Crystal record: HfTa3NbC5 (I4mm)

The starting structure is that of TaC (Fm-3m), with 1/5 of the Ta replaced by Nb and 1/5 of the Ta replaced by Hf in one ordered arrangement.

PBEsol: plane-wave DFT (VASP), gave the structure
SevenNet-l3i5: machine-learned potential, relaxed for itself

Computing times, on virtual CPUs of a shared server
Method | k-points | One run
PBEsol (VASP) | 9×9×9 | 2.1 min on 2 CPUs
SevenNet-l3i5 | n/a | under 1 s on 1 CPU
One run is the wall time to compute the 10-atom cell from scratch, at fixed geometry with those k-points, plus any analysis of its bands, orbitals and charges, which differs between methods.

The density of states is a broadened average over interpolated bands, and can be 20% or more from the value at the Fermi level itself. The formation energy's elemental references include diamond-cubic C. The k-mesh alone can make changes of about 3% in the density of states, so its trend here is hardly resolved.

The crystal is tetragonal (I4mm). Its primitive cell in extended XYZ format, in Å:
10
Lattice="0 0 3.1645 0 -3.1645 0 11.1745 1.5823 1.5823" pbc="T T T"
C 8.901 -1.582 1.582
C 6.691 0 3.165
C 4.476 -1.582 1.582
C 2.271 0 3.165
C 0.012 -1.582 1.582
Nb 8.927 0 3.165
Hf 11.17 -1.582 1.582
Ta 6.7 -1.582 1.582
Ta 4.48 0 3.165
Ta 2.244 -1.582 1.582

At 0 K, SevenNet-l3i5 finds no imaginary vibration in a supercell of 40 atoms.

Property | PBEsol | SevenNet-l3i5
Formation energy (eV/atom) | −0.740 | −0.701
Volume per atom (Å³) | 11.19 | 11.55
Bulk modulus (GPa) | n/a | 297
Density of states at E_F (states/eV per atom) | 0.31 | n/a

It has no band gap in PBEsol, and the states at the Fermi level are mainly Ta d and C p.